MnCoLi2 (P4/mmm)

This crystal was built from MnCoZn2 (P4/mmm) by replacing Zn by Li.

Method
PBEsol: plane-wave DFT (VASP), gave the structure
HSE06: hybrid DFT (our DFT code), relaxed for itself

Computing times, on virtual CPUs of a shared AMD EPYC server
Method | k-points | One run
PBEsol (VASP) | 10×10×10 | not given
r2SCAN (our DFT code) | 10×10×10 | 70 s on 1 CPU
HSE06 (our DFT code) | 8×8×8 | 52 s on 4 CPUs
RPA@PBEsol (VASP) | n/a | not given
PBEsol+DMFT (w2dynamics) | 18×18×14 | not given
One run is the wall time to compute the 4-atom cell from scratch, at fixed geometry with those k-points, plus any analysis of its bands, orbitals and charges, which differs between methods. The RPA's time for a cell covers about twenty starts of its program, on the primitive cell and several k-meshes, which count as one run. DMFT's k-points and times are for primitive cells, which can have fewer atoms, and one run covers its bands and all the iterations of its loop.

The cell's proportions changed by 24% as it relaxed. A machine-learned potential finds that this structure, once disturbed, distorts and gains at least 77 meV per atom. The formation energy's elemental references include antiferromagnetic fcc Mn. The anisotropy is the energy with the spins across an axis, as a mean over such directions, less that with them along it. Here that axis is the crystal's main axis of symmetry. It is the spin-orbit part alone, with no dipolar or shape energy, for a perfectly ordered crystal at 0 K, from the magnetic force theorem on a finer k-mesh than the one listed (in the first method, 19×19×15). In tests on 17 metals, PBEsol gave the measured sign for 16, but came within a factor of two for only 10. HSE06 tends to make a metal's bands too wide and its moments too large, so a GGA is often nearer to measurement. Bulk MnCoLi2 was computed with parallel spins. At its relaxed geometry under PBEsol, the lower of two antiparallel starts ends within 15 meV per magnetic atom, so the true order is left open.

Structure
The crystal is tetragonal (P4/mmm). Its primitive cell in POSCAR format:
MnCoLi2
1.0
3.3562 0 0
0 3.3562 0
0 0 4.2981
Mn Co Li
1 1 2
Direct
0 0 0
0.5 0.5 0
0 0.5 0.5
0.5 0 0.5

Stability
At 0 K, PBEsol finds it unstable against strain, though r2SCAN in our DFT code finds no imaginary vibration at the zone centre. In PBEsol it is unstable against its elements. The RPA's numerical error is about 5 meV per atom in a crystal with a clear gap and 15 in one without (40 in a magnetic metal), or at times three times that, so it doesn't resolve smaller differences. Its formation energies count from magnetic elements whose own energies can be 0.1 to 0.2 eV per atom off. In RPA@PBEsol (VASP), at the PBEsol geometry and so with some strain energy, this crystal's formation energy from the elements is 0.313 eV/atom.

Properties
Method | Formation energy (eV/atom) | Spin moment per atom (μB) | Volume per atom (Å³) | Magnetocrystalline anisotropy (positive for an easy axis), in meV/atom
PBEsol | 0.343 | 0.98 | 12.10 | 0.001
HSE06 | n/a | 1.51 | n/a | n/a

It has no band gap in PBEsol, and the states at the Fermi level are mainly Co d and Mn d. It has none in HSE06 either. Dynamical mean-field theory (PBEsol+DMFT in w2dynamics; U = 7.3 eV and J = 0.88 eV on Co d; U = 6 eV and J = 0.76 eV on Mn d) describes the paramagnet at 600 K. Such results depend on U and J. The paramagnet is a bad metal, in which d electrons of Mn scatter too strongly to form quasiparticles, so it has no mass enhancement. It has unscreened d moments of up to 3.2 μB.